Crystal record: HgBiO2 (P21/m)

HgBiO2 was built from AgBiO2 (P63/mmc) by replacing Ag by In, then replacing In by Hg, then relaxing it anew from a structure of space group P21/m.

Quantum ESPRESSO relaxed the cell in PBE+D3(BJ), with GBRV 1.5 ultrasoft PBE pseudopotentials, cutoffs of 45 Ry for the orbitals and 360 Ry for the density, and Gaussian smearing of 0.1 eV.

Computing times, on virtual CPUs of a shared server
Method | k-points | One run
PBE+D3(BJ) (Quantum ESPRESSO) | 6×10×6 | 2.8 min on 8 CPUs
r2SCAN (VASP) | 6×10×6 | not given
One run is the wall time to compute the 8-atom cell from scratch, at fixed geometry with those k-points, plus any analysis of its bands, orbitals and charges, which differs between methods.

An atom moved by 1.9 Å as the cell relaxed, so its bonds may not be those that it was built with. The cell's proportions changed by 25% as it relaxed. A machine-learned potential finds that this structure, once disturbed, distorts and gains at least 57 meV per atom. Relaxed with PBE+D3(BJ) (VASP) in place of PBE+D3(BJ) (Quantum ESPRESSO), this cell has proportions that differ by 2%, so its geometry is uncertain. The density of states is a broadened average over interpolated bands, and can be 20% or more from the value at the Fermi level itself. In PBE+D3(BJ) another structure, of space group C2/m, lies 14 meV/atom lower.

Formation energy (eV/atom): PBE+D3(BJ) gives −0.774
Volume per atom (Å³): PBE+D3(BJ) gives 18.08
Density of states at E_F (states/eV per atom): PBE+D3(BJ) gives 0.10

It has no band gap in PBE+D3(BJ).

data_HgBiO2
_symmetry_space_group_name_H-M 'P21/m'
_symmetry_Int_Tables_number 11
_cell_length_a 6.134
_cell_length_b 3.49
_cell_length_c 7.107
_cell_angle_alpha 90
_cell_angle_beta 108.03
_cell_angle_gamma 90
loop_
_atom_site_label
_atom_site_fract_x
_atom_site_fract_y
_atom_site_fract_z
O1 0.8433 0.25 0.3739
O2 0.1033 0.75 0.1933
Hg1 0.6835 0.25 0.012
Bi1 0.2022 0.25 0.4102